Relaxed structures: Mn2W

In Mn2W, every Mn atom was replaced by Hf or Ta. Each began in the structure of Mn2W, and the atoms and the lattice relaxed within its symmetry.

Hf2W (C2/m), relaxed in PBEsol:
{"group": "C2/m", "cell": {"a": 10.588, "b": 3.267, "c": 7.117, "beta": 110.15}, "sites": [["Hf", "4i", 0.0069, 0, 0.225], ["Hf", "4i", 0.1704, 0.5, 0.604], ["W", "4i", 0.178, 0.5, 0.0687]]}

Hf2W (C2/m), relaxed in r2SCAN:
{"group": "C2/m", "cell": {"a": 10.694, "b": 3.294, "c": 7.199, "beta": 110.18}, "sites": [["Hf", "4i", 0.0076, 0, 0.2241], ["Hf", "4i", 0.17, 0.5, 0.605], ["W", "4i", 0.179, 0.5, 0.0672]]}

Hf2W (C2/m), relaxed in HSE06:
{"group": "C2/m", "cell": {"a": 10.728, "b": 3.291, "c": 7.28, "beta": 110.22}, "sites": [["Hf", "4i", 0.0083, 0, 0.2226], ["Hf", "4i", 0.1685, 0.5, 0.606], ["W", "4i", 0.1805, 0.5, 0.0657]]}

Ta2W (C2/m), relaxed in PBEsol:
{"group": "C2/m", "cell": {"a": 10.265, "b": 3.215, "c": 6.499, "beta": 108.98}, "sites": [["Ta", "4i", 0.0016, 0, 0.2429], ["Ta", "4i", 0.1688, 0.5, 0.5889], ["W", "4i", 0.1699, 0.5, 0.0814]]}
